Relaxed structures: BaZrO3

A uniaxial stress strained BaZrO3 along [001]. Positive strain is tensile. The atoms and the rest of the lattice relaxed, so that the only stress is the imposed one.

BaZrO3 (Pm-3m), -2% uniaxial strain along [001], relaxed in r2SCAN (our DFT code):
{"group": "P4/mmm", "cell": {"a": 4.223, "c": 4.121}, "sites": [["Ba", "1a", 0, 0, 0], ["O", "1c", 0.5, 0.5, 0], ["O", "2e", 0, 0.5, 0.5], ["Zr", "1d", 0.5, 0.5, 0.5]]}

BaZrO3 (Pm-3m), -2% uniaxial strain along [001], relaxed in PBEsol (VASP):
{"group": "P4/mmm", "cell": {"a": 4.2, "c": 4.099}, "sites": [["Ba", "1a", 0, 0, 0], ["O", "1c", 0.5, 0.5, 0], ["O", "2e", 0, 0.5, 0.5], ["Zr", "1d", 0.5, 0.5, 0.5]]}

BaZrO3 (Pm-3m), -2% uniaxial strain along [001], relaxed in optB88-vdW (CP2K):
{"group": "P4/mmm", "cell": {"a": 4.25, "c": 4.147}, "sites": [["Ba", "1a", 0, 0, 0], ["O", "1c", 0.5, 0.5, 0], ["O", "2e", 0, 0.5, 0.5], ["Zr", "1d", 0.5, 0.5, 0.5]]}

BaZrO3 (Pm-3m), -1% uniaxial strain along [001], relaxed in r2SCAN (our DFT code):
{"group": "P4/mmm", "cell": {"a": 4.214, "c": 4.163}, "sites": [["Ba", "1a", 0, 0, 0], ["O", "1c", 0.5, 0.5, 0], ["O", "2e", 0, 0.5, 0.5], ["Zr", "1d", 0.5, 0.5, 0.5]]}

BaZrO3 (Pm-3m), -1% uniaxial strain along [001], relaxed in PBEsol (VASP):
{"group": "P4/mmm", "cell": {"a": 4.191, "c": 4.14}, "sites": [["Ba", "1a", 0, 0, 0], ["O", "1c", 0.5, 0.5, 0], ["O", "2e", 0, 0.5, 0.5], ["Zr", "1d", 0.5, 0.5, 0.5]]}

BaZrO3 (Pm-3m), -1% uniaxial strain along [001], relaxed in optB88-vdW (CP2K):
{"group": "P4/mmm", "cell": {"a": 4.241, "c": 4.189}, "sites": [["Ba", "1a", 0, 0, 0], ["O", "1c", 0.5, 0.5, 0], ["O", "2e", 0, 0.5, 0.5], ["Zr", "1d", 0.5, 0.5, 0.5]]}

BaZrO3 (Pm-3m), +1% uniaxial strain along [001], relaxed in r2SCAN (our DFT code):
{"group": "P4/mmm", "cell": {"a": 4.196, "c": 4.247}, "sites": [["Ba", "1a", 0, 0, 0], ["O", "1c", 0.5, 0.5, 0], ["O", "2e", 0, 0.5, 0.5], ["Zr", "1d", 0.5, 0.5, 0.5]]}

BaZrO3 (Pm-3m), +1% uniaxial strain along [001], relaxed in PBEsol (VASP):
{"group": "P4/mmm", "cell": {"a": 4.174, "c": 4.224}, "sites": [["Ba", "1a", 0, 0, 0], ["O", "1c", 0.5, 0.5, 0], ["O", "2e", 0, 0.5, 0.5], ["Zr", "1d", 0.5, 0.5, 0.5]]}

BaZrO3 (Pm-3m), +1% uniaxial strain along [001], relaxed in optB88-vdW (CP2K):
{"group": "P4/mmm", "cell": {"a": 4.223, "c": 4.274}, "sites": [["Ba", "1a", 0, 0, 0], ["O", "1c", 0.5, 0.5, 0], ["O", "2e", 0, 0.5, 0.5], ["Zr", "1d", 0.5, 0.5, 0.5]]}

BaZrO3 (Pm-3m), +2% uniaxial strain along [001], relaxed in r2SCAN (our DFT code):
{"group": "P4/mmm", "cell": {"a": 4.188, "c": 4.289}, "sites": [["Ba", "1a", 0, 0, 0], ["O", "1c", 0.5, 0.5, 0], ["O", "2e", 0, 0.5, 0.5], ["Zr", "1d", 0.5, 0.5, 0.5]]}

BaZrO3 (Pm-3m), +2% uniaxial strain along [001], relaxed in PBEsol (our DFT code):
{"group": "P4/mmm", "cell": {"a": 4.164, "c": 4.264}, "sites": [["Ba", "1a", 0, 0, 0], ["O", "1c", 0.5, 0.5, 0], ["O", "2e", 0, 0.5, 0.5], ["Zr", "1d", 0.5, 0.5, 0.5]]}

BaZrO3 (Pm-3m), +2% uniaxial strain along [001], relaxed in optB88-vdW (CP2K):
{"group": "P4/mmm", "cell": {"a": 4.214, "c": 4.316}, "sites": [["Ba", "1a", 0, 0, 0], ["O", "1c", 0.5, 0.5, 0], ["O", "2e", 0, 0.5, 0.5], ["Zr", "1d", 0.5, 0.5, 0.5]]}

BaZrO3 (Pm-3m), +2% uniaxial strain along [001], other dimensions held, relaxed in r2SCAN (our DFT code):
{"group": "P4/mmm", "cell": {"a": 4.205, "c": 4.289}, "sites": [["Ba", "1a", 0, 0, 0], ["O", "1c", 0.5, 0.5, 0], ["O", "2e", 0, 0.5, 0.5], ["Zr", "1d", 0.5, 0.5, 0.5]]}

BaZrO3 (Pm-3m), +2% uniaxial strain along [001], other dimensions held, relaxed in PBEsol (VASP):
{"group": "P4/mmm", "cell": {"a": 4.182, "c": 4.266}, "sites": [["Ba", "1a", 0, 0, 0], ["O", "1c", 0.5, 0.5, 0], ["O", "2e", 0, 0.5, 0.5], ["Zr", "1d", 0.5, 0.5, 0.5]]}

BaZrO3 (Pm-3m), +2% uniaxial strain along [001], other dimensions held, relaxed in optB88-vdW (CP2K):
{"group": "P4/mmm", "cell": {"a": 4.232, "c": 4.316}, "sites": [["Ba", "1a", 0, 0, 0], ["O", "1c", 0.5, 0.5, 0], ["O", "2e", 0, 0.5, 0.5], ["Zr", "1d", 0.5, 0.5, 0.5]]}
